Relaxed structures: NiCO3

One point defect at a time was put into NiCO3: O vacancy; Ni vacancy. The perfect cell has 30 atoms. Its lattice was held, and the atoms relaxed.

A neutral O vacancy in NiCO3 (R-3c), 30-atom cell, spin-polarized, relaxed in PBE (VASP):
29
Lattice="2.3181 1.3384 4.9578 -4.6362 -2.6767 4.9578 6.9543 -4.0151 0" pbc="T T T"
C 4.648 -2.678 1.245
Ni -2.258 -1.312 2.478
Ni 2.306 -1.334 2.506
O 3.006 -5.14 3.709
O 1.056 -4.013 3.718
C 2.354 -4.015 3.718
C 6.802 -3.995 3.734
O -1.668 -2.893 3.721
O 3.011 -2.894 3.727
O 7.482 -2.9 3.676
O 5.292 -1.129 3.711
O 3.338 -0.006 3.722
O 0.505 -1.089 3.763
Ni 4.719 -2.728 4.945
Ni -0.006 -2.681 4.966
O 1.309 -5.355 6.191
O -0.645 -4.238 6.19
O 4.005 -4.231 6.17
O -2.97 -2.464 6.222
O 1.68 -2.454 6.193
O 6.326 -2.471 6.232
C -2.309 -1.348 6.195
O -1.014 -1.349 6.187
C 2.334 -1.331 6.195
O 3.627 -1.332 6.223
O 1.676 -0.207 6.171
Ni 2.321 -4.001 7.417
C 0.002 -2.682 8.676
Ni -2.317 -1.342 9.897

A neutral Ni vacancy in NiCO3 (R-3c), 30-atom cell, spin-polarized, relaxed in PBE (VASP):
{"group": "P-1", "cell": {"a": 5.634, "b": 7.297, "c": 8.03, "alpha": 111.52, "beta": 103.74, "gamma": 104.44}, "sites": [["C", "2i", 0.1598, 0.4157, 0.3351], ["C", "2i", 0.1789, 0.9045, 0.333], ["C", "2i", 0.4905, 0.7479, 0.9945], ["Ni", "1c", 0, 0.5, 0], ["Ni", "2i", 0.3288, 0.8311, 0.6699], ["Ni", "2i", 0.3311, 0.333, 0.6658], ["O", "2i", 0.0381, 0.7579, 0.7566], ["O", "2i", 0.0799, 0.8234, 0.4345], ["O", "2i", 0.1046, 0.8016, 0.1511], ["O", "2i", 0.2609, 0.505, 0.24], ["O", "2i", 0.2672, 0.5098, 0.5232], ["O", "2i", 0.3078, 0.5553, 0.9074], ["O", "2i", 0.356, 0.0973, 0.4219], ["O", "2i", 0.3961, 0.1601, 0.8183], ["O", "2i", 0.438, 0.1572, 0.1003]]}
